Relaxed structures: TiTaSi4

One point defect at a time was put into TiTaSi4: Si vacancy (14-fold site); Ta vacancy; Ti-on-Ta antisite. The perfect cell has 36 atoms. Its lattice was held, and the atoms relaxed.

A neutral Si vacancy (14-fold site) in TiTaSi4 (F222), 36-atom cell, relaxed in r2SCAN (VASP):
35
Lattice="0 8.2991 0 7.1816 0 4.2943 7.1816 0 -4.2943" pbc="T T T"
Si 8.37 3.409 -2.153
Ta 8.375 6.236 -2.17
Si 8.4 0.68 -2.113
Ta 5.985 2.053 -2.147
Ta 10.768 2.073 -2.126
Si 3.599 3.409 -2.142
Si 5.985 4.892 -2.147
Si 10.742 4.924 -2.116
Ta 3.594 6.236 -2.125
Si 5.985 7.547 -2.147
Si 10.715 7.538 -2.107
Ti 2.394 0.015 0
Ti 7.14 0.011 -0.003
Ti 12.011 0.011 0.003
Si 9.575 1.144 0
Si 0.022 1.29 -0.001
Si 4.766 1.29 0.001
Si 2.394 2.865 0
Si 7.176 2.871 -0.007
Si 11.975 2.871 0.007
Ti 9.575 4.08 0
Ti 4.792 4.176 0.006
Si 2.394 5.478 0
Si 7.278 5.514 0.009
Si 11.873 5.514 -0.009
Si 4.761 7.024 0.024
Si 5.985 0.728 2.147
Si 10.751 0.68 2.113
Ta 8.383 2.073 2.126
Si 5.985 3.422 2.147
Si 8.409 4.924 2.116
Ta 5.985 6.213 2.147
Si 8.436 7.538 2.107
Ti 7.178 4.176 4.288
Si 7.209 7.024 4.271

A neutral Si vacancy (14-fold site) in TiTaSi4 (F222), 36-atom cell, relaxed in PBEsol (VASP):
35
Lattice="0 8.2394 0 7.1584 0 4.2904 7.1584 0 -4.2904" pbc="T T T"
Ta 8.35 6.192 -2.162
Si 8.366 0.675 -2.118
Ta 5.965 2.041 -2.145
Ta 10.732 2.057 -2.123
Si 3.587 3.397 -2.142
Si 8.344 3.397 -2.149
Si 5.965 4.849 -2.145
Si 10.71 4.87 -2.12
Ta 3.58 6.192 -2.128
Si 5.965 7.5 -2.145
Si 10.677 7.49 -2.089
Ti 2.386 0.013 0
Ti 7.116 0.013 -0.005
Ti 11.973 0.013 0.005
Si 9.545 1.128 0
Si 0.019 1.296 -0.004
Si 4.753 1.296 0.004
Si 2.386 2.83 0
Si 7.156 2.835 -0.006
Si 11.933 2.835 0.006
Ti 4.776 4.143 0.005
Ti 9.545 4.054 0
Si 2.386 5.453 0
Si 7.256 5.492 0.013
Si 11.833 5.492 -0.013
Si 4.744 6.958 0.024
Si 5.965 0.708 2.145
Si 10.723 0.675 2.118
Ta 8.357 2.057 2.123
Si 5.965 3.407 2.145
Si 8.379 4.87 2.12
Ta 5.965 6.168 2.145
Si 8.412 7.49 2.089
Ti 7.155 4.143 4.285
Si 7.186 6.958 4.267

A neutral Ta vacancy in TiTaSi4 (F222), 36-atom cell, relaxed in r2SCAN (VASP):
{"group": "C222", "cell": {"a": 8.589, "b": 14.363, "c": 8.299}, "sites": [["Si", "4i", 0, 0, 0.3411], ["Si", "4j", 0, 0.5, 0.1564], ["Si", "4k", 0.25, 0.25, 0.5956], ["Si", "4k", 0.25, 0.25, 0.9041], ["Si", "8l", 0.0007, 0.1673, 0.1643], ["Si", "8l", 0.0015, 0.336, 0.661], ["Si", "8l", 0.2405, 0.4243, 0.4217], ["Si", "8l", 0.2491, 0.4168, 0.0996], ["Ta", "2a", 0, 0, 0], ["Ta", "4g", 0, 0.333, 0], ["Ta", "4h", 0, 0.1663, 0.5], ["Ti", "4k", 0.25, 0.25, 0.256], ["Ti", "8l", 0.2481, 0.084, 0.754]]}

A neutral Ta vacancy in TiTaSi4 (F222), 36-atom cell, relaxed in PBEsol (VASP):
{"group": "C222", "cell": {"a": 8.581, "b": 14.317, "c": 8.239}, "sites": [["Si", "4i", 0, 0, 0.3401], ["Si", "4j", 0, 0.5, 0.1599], ["Si", "4k", 0.25, 0.25, 0.5939], ["Si", "4k", 0.25, 0.25, 0.9064], ["Si", "8l", 0.0008, 0.1673, 0.1653], ["Si", "8l", 0.0017, 0.3359, 0.6622], ["Si", "8l", 0.2397, 0.424, 0.4223], ["Si", "8l", 0.2491, 0.4169, 0.0978], ["Ta", "2a", 0, 0, 0], ["Ta", "4g", 0, 0.333, 0], ["Ta", "4h", 0, 0.1662, 0.5], ["Ti", "4k", 0.25, 0.25, 0.2561], ["Ti", "8l", 0.2479, 0.084, 0.754]]}

A neutral Ti-on-Ta antisite in TiTaSi4 (F222), 36-atom cell, relaxed in r2SCAN (VASP):
{"group": "C222", "cell": {"a": 8.589, "b": 14.363, "c": 8.299}, "sites": [["Si", "4i", 0, 0, 0.3392], ["Si", "4j", 0, 0.5, 0.1616], ["Si", "4k", 0.25, 0.25, 0.5964], ["Si", "4k", 0.25, 0.25, 0.9042], ["Si", "8l", 0.0001, 0.1669, 0.1616], ["Si", "8l", 0.0002, 0.3347, 0.3403], ["Si", "8l", 0.2483, 0.4181, 0.4086], ["Si", "8l", 0.2497, 0.4167, 0.0963], ["Ta", "2a", 0, 0, 0], ["Ta", "4g", 0, 0.3333, 0], ["Ta", "4h", 0, 0.1667, 0.5], ["Ti", "2c", 0, 0.5, 0.5], ["Ti", "4k", 0.25, 0.25, 0.2505], ["Ti", "8l", 0.2497, 0.0836, 0.7502]]}
